Relaxed structures: Y8CN3

One point defect at a time was put into Y8CN3: C vacancy; Y interstitial. The perfect cell has 48 atoms. Its lattice was held, and the atoms relaxed.

A neutral C vacancy in Y8CN3 (R-3m), 48-atom cell, relaxed in r2SCAN:
{"group": "R-3m", "cell": {"a": 14.13, "c": 17.846}, "sites": [["C", "9e", 0, 0.5, 0], ["N", "18f", 0, 0.2496, 0], ["N", "18h", 0.0829, 0.1659, 0.6667], ["Y", "6c", 0, 0, 0.2579], ["Y", "18h", 0.0012, 0.5006, 0.7413], ["Y", "18h", 0.0829, 0.1658, 0.4088], ["Y", "18h", 0.0865, 0.1729, 0.9231], ["Y", "36i", 0.0011, 0.2502, 0.7419]]}

A neutral C vacancy in Y8CN3 (R-3m), 48-atom cell, relaxed in PBEsol:
{"group": "R-3m", "cell": {"a": 13.959, "c": 17.686}, "sites": [["C", "9e", 0, 0.5, 0], ["N", "18f", 0, 0.2491, 0], ["N", "18h", 0.083, 0.166, 0.6668], ["Y", "6c", 0, 0, 0.2583], ["Y", "18h", 0.0003, 0.5002, 0.7412], ["Y", "18h", 0.0829, 0.1658, 0.4087], ["Y", "18h", 0.0864, 0.1727, 0.9233], ["Y", "36i", 0.0012, 0.2505, 0.7419]]}

A neutral Y interstitial in Y8CN3 (R-3m), 48-atom cell, relaxed in r2SCAN (doubtful: the result may have an error that comes from the set-up or the analysis):
{"group": "R3m", "cell": {"a": 14.13, "c": 17.846}, "sites": [["C", "3a", 0, 0, 0.0038], ["C", "9b", 0.1676, 0.3352, 0.3377], ["N", "9b", 0.0857, 0.1715, 0.6607], ["N", "9b", 0.1642, 0.0821, 0.3388], ["N", "18c", 0.0796, 0.4115, 0.673], ["Y", "3a", 0, 0, 0.2638], ["Y", "3a", 0, 0, 0.7192], ["Y", "3a", 0, 0, 0.8652], ["Y", "9b", 0.0832, 0.1664, 0.4131], ["Y", "9b", 0.0956, 0.1912, 0.9339], ["Y", "9b", 0.1675, 0.0837, 0.0771], ["Y", "9b", 0.1681, 0.3362, 0.0805], ["Y", "9b", 0.1683, 0.3366, 0.5943], ["Y", "9b", 0.1701, 0.085, 0.5881], ["Y", "18c", 0.0008, 0.2476, 0.2627], ["Y", "18c", 0.0022, 0.247, 0.7449]]}

A neutral Y interstitial in Y8CN3 (R-3m), 48-atom cell, relaxed in PBEsol (doubtful: the result may have an error that comes from the set-up or the analysis):
{"group": "R3m", "cell": {"a": 13.959, "c": 17.686}, "sites": [["C", "3a", 0, 0, 0.9971], ["C", "9b", 0.1675, 0.335, 0.3325], ["N", "9b", 0.0855, 0.1711, 0.6557], ["N", "9b", 0.1643, 0.0821, 0.3337], ["N", "18c", 0.0797, 0.4114, 0.6681], ["Y", "3a", 0, 0, 0.2589], ["Y", "3a", 0, 0, 0.7146], ["Y", "3a", 0, 0, 0.8609], ["Y", "9b", 0.0832, 0.1664, 0.408], ["Y", "9b", 0.0962, 0.1924, 0.9286], ["Y", "9b", 0.1678, 0.0839, 0.0716], ["Y", "9b", 0.1681, 0.3362, 0.589], ["Y", "9b", 0.1682, 0.3365, 0.0754], ["Y", "9b", 0.1705, 0.0853, 0.583], ["Y", "18c", 0.0005, 0.2475, 0.2577], ["Y", "18c", 0.0023, 0.247, 0.7396]]}
